Crystal record: LaPt2P (Cmmm)

LaPt2P was derived from LaRh2P (Cmmm) by replacing Rh by Pt.

The geometry is from PBEsol (VASP, 450 eV cutoff) under symmetry constraints. Single-point runs followed with the hybrid HSE06 (VASP). Values from the machine-learned potential MACE-MPA-0 and r2SCAN (VASP) follow a separate relaxation.

Computing times, on virtual CPUs of a shared Intel Xeon server
Method | k-points | One run
PBEsol (VASP) | 10×10×10 | 3.4 min on 6 CPUs
r2SCAN (VASP) | 10×10×10 | 2.6 min on 16 CPUs
MS0 (VASP) | 10×10×10 | 2.4 min on 12 CPUs
HSE06 (VASP) | 8×8×8 | 75 min on 16 CPUs
MACE-MPA-0 | n/a | under 1 s on 1 CPU
One run is the wall time to compute the 8-atom cell from scratch, at fixed geometry with those k-points, plus any analysis of its bands, orbitals and charges, which differs between methods. HSE06 (VASP) takes its exact exchange from every second k-point along each axis.

The formation energy's elemental references include orthorhombic P. HSE06 tends to make a metal's bands too wide and its moments too large, so a GGA is often nearer to measurement. The density of states is a broadened average over interpolated bands, and can be 20% or more from the value at the Fermi level itself.

The crystal is orthorhombic (Cmmm). Its primitive cell in fractional coordinates:
a, b, c = 4.127, 4.047, 9.357 Å; α, β, γ = 90°, 77.26°, 90°
P 0.0768 0.5 0.8464
P 0.9232 0.5 0.1536
Pt 0 0 0
Pt 0.5 0.5 0
Pt 0.2035 0.5 0.593
Pt 0.7965 0.5 0.407
La 0.3582 0 0.2836
La 0.6418 0 0.7164

Property | Method and value
Formation energy (eV/atom) | PBEsol gives −1.106, MACE-MPA-0 gives −1.098
Volume per atom (Å³) | PBEsol gives 19.06, MACE-MPA-0 gives 19.61, r2SCAN gives 19.62
Bulk modulus (GPa) | MACE-MPA-0 gives 129
Density of states at E_F (states/eV per atom) | PBEsol gives 0.62, HSE06 gives 0.38, r2SCAN gives 0.52

It has no band gap in PBEsol. It has none in HSE06 either.

At 0 K, MACE-MPA-0 finds no imaginary vibration in a supercell of 32 atoms.